Crystal record: Pb4CdSnS6 (P2/m)

Pb4CdSnS6 was derived from Mg4CdZnS6 (P2/m; itself made from Mg2ZnO3 by substitution) by replacing Zn by Sn, then replacing Mg by Pb.

Our DFT code relaxed the cell in PBEsol, with our DFT code's soft PAW datasets, plane waves to 420 eV, Gaussian smearing of 0.1 eV. A copy was also relaxed with the hybrid HSE06 (our DFT code) and the machine-learned potential PET-OMat-S.

Computing times, on virtual CPUs of a shared AMD EPYC server
Method | k-points | One run
PBEsol (our DFT code) | 4×6×3 | 51 s on 1 CPU
MS-PBEl (VASP) | 4×6×3 | not given
r2SCAN (GPAW) | 4×6×3 | not given
HSE06 (our DFT code) | 4×6×3 | 59 s on 4 CPUs
HSE12s (our DFT code) | 4×6×3 | 60 s on 4 CPUs
PET-OMat-S | n/a | under 1 s on 1 CPU
One run is the wall time to compute the 12-atom cell from scratch, at fixed geometry with those k-points, plus any analysis of its bands, orbitals and charges, which differs between methods.

Spin-orbit coupling is left out of the properties listed below, though the crystal holds Pb. The formation energy's elemental references include the S8 molecule.

data_Pb4CdSnS6
_symmetry_space_group_name_H-M 'P2/m'
_symmetry_Int_Tables_number 10
_cell_length_a 7.094
_cell_length_b 4.096
_cell_length_c 10.038
_cell_angle_alpha 90
_cell_angle_beta 90.11
_cell_angle_gamma 90
loop_
_atom_site_label
_atom_site_fract_x
_atom_site_fract_y
_atom_site_fract_z
Pb1 0.1691 0.5 0.6718
Pb2 0.335 0 0.3256
S1 0.1751 0.5 0.1544
S2 0.6566 0 0.1485
S3 0 0 0.5
S4 0.5 0.5 0.5
Sn1 0 0 0
Cd1 0.5 0.5 0

Property | Method and value
Band gap (eV) | PBEsol gives 0.00, HSE06 gives 0.38
Formation energy (eV/atom) | PBEsol gives −0.534, HSE06 gives −0.532, PET-OMat-S gives −0.510
Volume per atom (Å³) | PBEsol gives 24.31, HSE06 gives 25.15, PET-OMat-S gives 25.66
Bulk modulus (GPa) | PBEsol gives 62, PET-OMat-S gives 55
Shear modulus (GPa) | PBEsol gives 27, PET-OMat-S gives 23

It has no band gap in PBEsol.

At 0 K, PBEsol finds no imaginary vibration at the zone centre, though PET-OMat-S finds a vibration that is very soft or unstable.